Relaxed structures: Ta2Nb3C2N3

Biaxial strain was applied to Ta2Nb3C2N3 in the (001) plane. Positive strain is tensile. Indices refer to the conventional cell of the ordered crystal (Amm2). The atoms and the rest of the lattice relaxed, so that the only stress is the imposed one.

Ta2Nb3C2N3 (Amm2), relaxed in PBE (Quantum ESPRESSO):
{"group": "Amm2", "cell": {"a": 2.875, "b": 2.999, "c": 25.895}, "sites": [["C", "2a", 0, 0, 0.4669], ["C", "2a", 0, 0, 0.6671], ["N", "2a", 0, 0, 0.067], ["N", "2a", 0, 0, 0.2682], ["N", "2a", 0, 0, 0.8642], ["Nb", "2b", 0.5, 0, 0.5329], ["Nb", "2b", 0.5, 0, 0.7337], ["Nb", "2b", 0.5, 0, 0.9333], ["Ta", "2b", 0.5, 0, 0.134], ["Ta", "2b", 0.5, 0, 0.3327]]}

Ta2Nb3C2N3 (Amm2), relaxed in LDA (SIESTA):
{"group": "Amm2", "cell": {"a": 2.84, "b": 2.959, "c": 25.561}, "sites": [["C", "2a", 0, 0, 0.4669], ["C", "2a", 0, 0, 0.6669], ["N", "2a", 0, 0, 0.0672], ["N", "2a", 0, 0, 0.2683], ["N", "2a", 0, 0, 0.8641], ["Nb", "2b", 0.5, 0, 0.5332], ["Nb", "2b", 0.5, 0, 0.7338], ["Nb", "2b", 0.5, 0, 0.933], ["Ta", "2b", 0.5, 0, 0.1339], ["Ta", "2b", 0.5, 0, 0.3327]]}

Ta2Nb3C2N3 (Amm2), -1% biaxial strain in the (001) plane, relaxed in r2SCAN (VASP):
{"group": "Amm2", "cell": {"a": 2.84, "b": 2.964, "c": 26.008}, "sites": [["C", "2a", 0, 0, 0.4671], ["C", "2a", 0, 0, 0.6672], ["N", "2a", 0, 0, 0.0672], ["N", "2a", 0, 0, 0.2683], ["N", "2a", 0, 0, 0.8642], ["Nb", "2b", 0.5, 0, 0.5328], ["Nb", "2b", 0.5, 0, 0.7337], ["Nb", "2b", 0.5, 0, 0.9331], ["Ta", "2b", 0.5, 0, 0.1339], ["Ta", "2b", 0.5, 0, 0.3325]]}

Ta2Nb3C2N3 (Amm2), -1% biaxial strain in the (001) plane, relaxed in PBE (Quantum ESPRESSO):
{"group": "Amm2", "cell": {"a": 2.847, "b": 2.969, "c": 26.052}, "sites": [["C", "2a", 0, 0, 0.4671], ["C", "2a", 0, 0, 0.6672], ["N", "2a", 0, 0, 0.0671], ["N", "2a", 0, 0, 0.2682], ["N", "2a", 0, 0, 0.8643], ["Nb", "2b", 0.5, 0, 0.5329], ["Nb", "2b", 0.5, 0, 0.7336], ["Nb", "2b", 0.5, 0, 0.9332], ["Ta", "2b", 0.5, 0, 0.1339], ["Ta", "2b", 0.5, 0, 0.3325]]}

Ta2Nb3C2N3 (Amm2), -1% biaxial strain in the (001) plane, relaxed in LDA (SIESTA):
{"group": "Amm2", "cell": {"a": 2.811, "b": 2.93, "c": 25.726}, "sites": [["C", "2a", 0, 0, 0.4671], ["C", "2a", 0, 0, 0.6671], ["N", "2a", 0, 0, 0.0674], ["N", "2a", 0, 0, 0.2683], ["N", "2a", 0, 0, 0.8642], ["Nb", "2b", 0.5, 0, 0.5331], ["Nb", "2b", 0.5, 0, 0.7337], ["Nb", "2b", 0.5, 0, 0.9328], ["Ta", "2b", 0.5, 0, 0.1338], ["Ta", "2b", 0.5, 0, 0.3325]]}

Ta2Nb3C2N3 (Amm2), +1% biaxial strain in the (001) plane, relaxed in r2SCAN (VASP):
{"group": "Amm2", "cell": {"a": 2.897, "b": 3.024, "c": 25.704}, "sites": [["C", "2a", 0, 0, 0.4668], ["C", "2a", 0, 0, 0.6669], ["N", "2a", 0, 0, 0.0669], ["N", "2a", 0, 0, 0.2683], ["N", "2a", 0, 0, 0.864], ["Nb", "2b", 0.5, 0, 0.5329], ["Nb", "2b", 0.5, 0, 0.7338], ["Nb", "2b", 0.5, 0, 0.9333], ["Ta", "2b", 0.5, 0, 0.1343], ["Ta", "2b", 0.5, 0, 0.3328]]}

Ta2Nb3C2N3 (Amm2), +1% biaxial strain in the (001) plane, relaxed in PBE (Quantum ESPRESSO):
{"group": "Amm2", "cell": {"a": 2.904, "b": 3.029, "c": 25.745}, "sites": [["C", "2a", 0, 0, 0.4668], ["C", "2a", 0, 0, 0.6669], ["N", "2a", 0, 0, 0.0669], ["N", "2a", 0, 0, 0.2682], ["N", "2a", 0, 0, 0.8641], ["Nb", "2b", 0.5, 0, 0.5329], ["Nb", "2b", 0.5, 0, 0.7337], ["Nb", "2b", 0.5, 0, 0.9334], ["Ta", "2b", 0.5, 0, 0.1342], ["Ta", "2b", 0.5, 0, 0.3329]]}

Ta2Nb3C2N3 (Amm2), +1% biaxial strain in the (001) plane, relaxed in LDA (SIESTA):
{"group": "Amm2", "cell": {"a": 2.868, "b": 2.989, "c": 25.403}, "sites": [["C", "2a", 0, 0, 0.4667], ["C", "2a", 0, 0, 0.6668], ["N", "2a", 0, 0, 0.0671], ["N", "2a", 0, 0, 0.2682], ["N", "2a", 0, 0, 0.864], ["Nb", "2b", 0.5, 0, 0.5332], ["Nb", "2b", 0.5, 0, 0.7339], ["Nb", "2b", 0.5, 0, 0.9331], ["Ta", "2b", 0.5, 0, 0.1341], ["Ta", "2b", 0.5, 0, 0.3329]]}

Ta2Nb3C2N3 (Amm2), +2% biaxial strain in the (001) plane, relaxed in r2SCAN (VASP):
{"group": "Amm2", "cell": {"a": 2.926, "b": 3.054, "c": 25.56}, "sites": [["C", "2a", 0, 0, 0.4667], ["C", "2a", 0, 0, 0.6667], ["N", "2a", 0, 0, 0.0668], ["N", "2a", 0, 0, 0.2684], ["N", "2a", 0, 0, 0.864], ["Nb", "2b", 0.5, 0, 0.5329], ["Nb", "2b", 0.5, 0, 0.7338], ["Nb", "2b", 0.5, 0, 0.9333], ["Ta", "2b", 0.5, 0, 0.1344], ["Ta", "2b", 0.5, 0, 0.3329]]}

Ta2Nb3C2N3 (Amm2), +2% biaxial strain in the (001) plane, relaxed in PBE (Quantum ESPRESSO):
{"group": "Amm2", "cell": {"a": 2.933, "b": 3.059, "c": 25.601}, "sites": [["C", "2a", 0, 0, 0.4667], ["C", "2a", 0, 0, 0.6668], ["N", "2a", 0, 0, 0.0668], ["N", "2a", 0, 0, 0.2682], ["N", "2a", 0, 0, 0.8641], ["Nb", "2b", 0.5, 0, 0.533], ["Nb", "2b", 0.5, 0, 0.7337], ["Nb", "2b", 0.5, 0, 0.9334], ["Ta", "2b", 0.5, 0, 0.1343], ["Ta", "2b", 0.5, 0, 0.333]]}

Ta2Nb3C2N3 (Amm2), +2% biaxial strain in the (001) plane, relaxed in LDA (SIESTA):
{"group": "Amm2", "cell": {"a": 2.897, "b": 3.019, "c": 25.252}, "sites": [["C", "2a", 0, 0, 0.4666], ["C", "2a", 0, 0, 0.6666], ["N", "2a", 0, 0, 0.067], ["N", "2a", 0, 0, 0.2683], ["N", "2a", 0, 0, 0.864], ["Nb", "2b", 0.5, 0, 0.5333], ["Nb", "2b", 0.5, 0, 0.7339], ["Nb", "2b", 0.5, 0, 0.9332], ["Ta", "2b", 0.5, 0, 0.1342], ["Ta", "2b", 0.5, 0, 0.333]]}

Ta2Nb3C2N3 (Amm2), +2% biaxial strain in the (001) plane, other dimensions held, relaxed in r2SCAN (VASP):
{"group": "Amm2", "cell": {"a": 2.926, "b": 3.054, "c": 25.852}, "sites": [["C", "2a", 0, 0, 0.4668], ["C", "2a", 0, 0, 0.6668], ["N", "2a", 0, 0, 0.067], ["N", "2a", 0, 0, 0.2684], ["N", "2a", 0, 0, 0.8639], ["Nb", "2b", 0.5, 0, 0.5328], ["Nb", "2b", 0.5, 0, 0.7338], ["Nb", "2b", 0.5, 0, 0.9333], ["Ta", "2b", 0.5, 0, 0.1344], ["Ta", "2b", 0.5, 0, 0.3327]]}

Ta2Nb3C2N3 (Amm2), +2% biaxial strain in the (001) plane, other dimensions held, relaxed in PBE (Quantum ESPRESSO):
{"group": "Amm2", "cell": {"a": 2.933, "b": 3.059, "c": 25.895}, "sites": [["C", "2a", 0, 0, 0.4668], ["C", "2a", 0, 0, 0.6669], ["N", "2a", 0, 0, 0.0669], ["N", "2a", 0, 0, 0.2683], ["N", "2a", 0, 0, 0.864], ["Nb", "2b", 0.5, 0, 0.5329], ["Nb", "2b", 0.5, 0, 0.7337], ["Nb", "2b", 0.5, 0, 0.9334], ["Ta", "2b", 0.5, 0, 0.1343], ["Ta", "2b", 0.5, 0, 0.3328]]}

Ta2Nb3C2N3 (Amm2), +2% biaxial strain in the (001) plane, other dimensions held, relaxed in LDA (SIESTA):
{"group": "Amm2", "cell": {"a": 2.897, "b": 3.019, "c": 25.561}, "sites": [["C", "2a", 0, 0, 0.4667], ["C", "2a", 0, 0, 0.6667], ["N", "2a", 0, 0, 0.0671], ["N", "2a", 0, 0, 0.2683], ["N", "2a", 0, 0, 0.8639], ["Nb", "2b", 0.5, 0, 0.5332], ["Nb", "2b", 0.5, 0, 0.7339], ["Nb", "2b", 0.5, 0, 0.9331], ["Ta", "2b", 0.5, 0, 0.1341], ["Ta", "2b", 0.5, 0, 0.3328]]}
